Triclinic Nb10PtAu from first principles

Nb10PtAu was derived from V5Pt (C2/m) by replacing V by Nb, then replacing 50% of the Pt by Au in an ordered pattern.

Method
We optimised the atoms and lattice with plane-wave r2SCAN, keeping the symmetry. For comparison we relaxed it with the hybrid HSE06 and PBEsol.

Computing times, on virtual CPUs of a shared AMD EPYC server
Method | k-points | One run
r2SCAN | 8×6×6 | 3.3 min on 2 CPUs
PBEsol | 8×6×6 | 2.3 min on 2 CPUs
r2SCAN+SOC | 8×6×6 | 79 s on 8 CPUs
HSE06 | 8×6×6 | 2.2 min on 12 CPUs
HSE03 | 8×6×6 | 1.9 min on 12 CPUs
One run is the wall time to compute the 12-atom cell from scratch, at fixed geometry with those k-points, plus any analysis of its bands, orbitals and charges, which differs between methods.

HSE06 tends to make a metal's bands too wide and its moments too large, so a GGA is often nearer to measurement. The density of states is a broadened average over interpolated bands, and can be 20% or more from the value at the Fermi level itself.

Structure
data_Nb10PtAu
_symmetry_space_group_name_H-M 'P-1'
_symmetry_Int_Tables_number 2
_cell_length_a 5.388
_cell_length_b 6.844
_cell_length_c 7.039
_cell_angle_alpha 104.07
_cell_angle_beta 109.92
_cell_angle_gamma 108.56
loop_
_atom_site_label
_atom_site_fract_x
_atom_site_fract_y
_atom_site_fract_z
Nb1 0.0015 0.2507 0.0012
Nb2 0.0113 0.417 0.6695
Nb3 0.9883 0.0765 0.3307
Nb4 0.4944 0.1622 0.1662
Nb5 0.4909 0.6665 0.1631
Au1 0.5 0.5 0.5
Pt1 0.5 0 0.5

Stability
At 0 K, PBEsol finds no imaginary vibration at the zone centre.

Properties
Formation energy (eV/atom): r2SCAN gives −0.169, HSE06 gives −0.184, PBEsol gives −0.149
Volume per atom (Å³): r2SCAN gives 17.72, HSE06 gives 17.54, PBEsol gives 17.28
Bulk modulus (GPa): r2SCAN gives 192, PBEsol gives 199
Density of states within 0.4 eV of E_F (states/eV per atom): r2SCAN gives 0.84, HSE06 gives 0.67, PBEsol gives 0.88
Shear modulus (GPa): r2SCAN gives 56, PBEsol gives 59

It has no band gap in r2SCAN, and the states at the Fermi level are mainly Nb d. It has none in HSE06 or HSE03 either. The machine-learned potential SevenNet-0 disagrees on the shear modulus, giving 14 GPa.